Relaxed structures: Zr2AlC

In Zr2AlC at 3 GPa, every Zr atom was replaced by Ti, V or Cr. Each began in the structure of Zr2AlC, and the atoms and the lattice relaxed at 3 GPa within its symmetry.

Ti2AlC (P63/mmc), at 3 GPa, relaxed in PBE (GPAW):
{"group": "P6_3/mmc", "cell": {"a": 3.047, "c": 13.637}, "sites": [["Al", "2d", "1/3", "2/3", 0.75], ["C", "2a", 0, 0, 0], ["Ti", "4f", "1/3", "2/3", 0.0841]]}

V2AlC (P63/mmc), at 3 GPa, relaxed in PBE (GPAW):
{"group": "P6_3/mmc", "cell": {"a": 2.896, "c": 13.081}, "sites": [["Al", "2d", "1/3", "2/3", 0.75], ["C", "2a", 0, 0, 0], ["V", "4f", "1/3", "2/3", 0.0862]]}

Cr2AlC (P63/mmc), at 3 GPa, relaxed in PBE (GPAW):
{"group": "P6_3/mmc", "cell": {"a": 2.829, "c": 12.637}, "sites": [["Al", "2d", "1/3", "2/3", 0.75], ["C", "2a", 0, 0, 0], ["Cr", "4f", "1/3", "2/3", 0.085]]}
